Relaxed structures: MoB

Films of MoB with (001) faces were cut to different thicknesses. Each has the bulk's composition, and bare surfaces. The in-plane lattice was held at the bulk's, and all atoms relaxed.

The (001) surface of MoB (Cmcm), 4.6 Å film, relaxed in PBEsol (GPAW):
6
Lattice="4.5085 -0.0009 0 -1.0877 2.9376 0 0 0 16.0707" pbc="T T F"
B -0.116 1.627 6.557
Mo 2.319 2.529 6.601
Mo 1.167 0.432 8.035
B 3.476 1.287 8.035
B -0.116 1.627 9.514
Mo 2.319 2.529 9.469

The (001) surface of MoB (Cmcm), 6.1 Å film, relaxed in PBEsol (GPAW):
8
Lattice="4.5085 -0.0009 0 -1.0877 2.9376 0 0 0 17.606" pbc="T T F"
B -0.11 1.629 6.537
Mo 2.313 2.526 6.614
Mo 1.157 0.428 8.013
B 3.469 1.285 8.036
B -0.048 1.652 9.57
Mo 2.264 2.509 9.593
Mo 1.108 0.41 10.992
B 3.531 1.307 11.069

The (001) surface of MoB (Cmcm), 7.7 Å film, relaxed in PBEsol (GPAW):
10
Lattice="4.5085 -0.0009 0 -1.0877 2.9376 0 0 0 19.1413" pbc="T T F"
B -0.113 1.628 6.544
Mo 2.33 2.533 6.604
Mo 1.162 0.43 8.008
B 3.469 1.284 8.038
B -0.075 1.643 9.571
Mo 2.269 2.51 9.571
Mo 1.162 0.43 11.134
B 3.469 1.284 11.103
Mo 2.33 2.533 12.537
B -0.113 1.628 12.598

The (001) surface of MoB (Cmcm), 9.2 Å film, relaxed in PBEsol (GPAW):
12
Lattice="4.5085 -0.0009 0 -1.0877 2.9376 0 0 0 20.6766" pbc="T T F"
B -0.125 1.624 6.535
Mo 2.305 2.524 6.609
Mo 1.148 0.425 8.007
B 3.468 1.284 8.032
B -0.064 1.646 9.576
Mo 2.261 2.507 9.559
Mo 1.16 0.429 11.117
B 3.485 1.29 11.1
B -0.047 1.653 12.644
Mo 2.273 2.512 12.669
Mo 1.115 0.413 14.068
B 3.546 1.313 14.141
